Ta2Nb2CN3 (Amm2)

The starting structure is that of NbN (P-6m2), with 1/4 of the N replaced by C and 1/2 of the Nb replaced by Ta in one ordered arrangement.

Method
We optimised the atoms and lattice with plane-wave r2SCAN in our DFT code, keeping the symmetry. For comparison we relaxed it with PBEsol (our DFT code).

Computing times, on virtual CPUs of a shared AMD EPYC server
Method | k-points | One run
r2SCAN (our DFT code) | 12×7×7 | 80 s on 1 CPU
PBEsol (our DFT code) | 12×7×7 | 62 s on 1 CPU
r2SCAN+rVV10 (VASP) | 12×7×7 | not given
HSE06 (our DFT code) | 10×6×6 | 85 s on 4 CPUs
HISS (our DFT code) | 10×6×6 | 90 s on 4 CPUs
One run is the wall time to compute the 8-atom cell from scratch, at fixed geometry with those k-points, plus any analysis of its bands, orbitals and charges, which differs between methods.

The formation energy's elemental references include diamond-cubic C. The resistivity is only the part that phonons cause in a perfect, ordered crystal, by the Boltzmann equation with harmonic phonons and no thermal expansion. In tests, half of 74 compounds measured 1.1 to 2 times r2SCAN's value, or 1.2 to 2.1 times PBEsol's, in part from their defects. A quarter measured more, carbides often several times as much, and a few about a third less than was computed. Spin-orbit coupling is left out, and can matter with Ta: in tests with Ta, W, Re, Ir and Pt, leaving it out put the resistivity 4 to 36% low. The mean over directions is the inverse of the mean conductivity, and is near a polycrystal's value.

Properties
Property | r2SCAN | PBEsol
Formation energy (eV/atom) | −1.100 | −1.093
Volume per atom (Å³) | 10.96 | 10.78
Resistivity from phonons at 300 K (mean over directions), in μΩ cm | 23.8 | 19.5
Bulk modulus (GPa) | n/a | 335

It has no band gap in r2SCAN, and the states at the Fermi level are mainly Nb d and Ta d. It has none in HSE06 or HISS either.

Stability
At 0 K, r2SCAN finds no imaginary vibration in a supercell of 160 atoms.

Structure
The crystal is orthorhombic (Amm2). Its primitive cell in JSON:
{"lattice_angstrom": [[2.8682, 0.0, 0.0], [0.0, 2.9716, 5.1452], [0.0, -2.9716, 5.1452]], "species": ["C", "N", "N", "N", "Nb", "Nb", "Ta", "Ta"], "fractional": [[0.0, 0.6651, 0.6651], [0.0, 0.6661, 0.1702], [0.0, 0.1702, 0.6661], [0.0, 0.1655, 0.1655], [0.5, 0.8328, 0.8328], [0.5, 0.3337, 0.3337], [0.5, 0.8319, 0.3347], [0.5, 0.3347, 0.8319]]}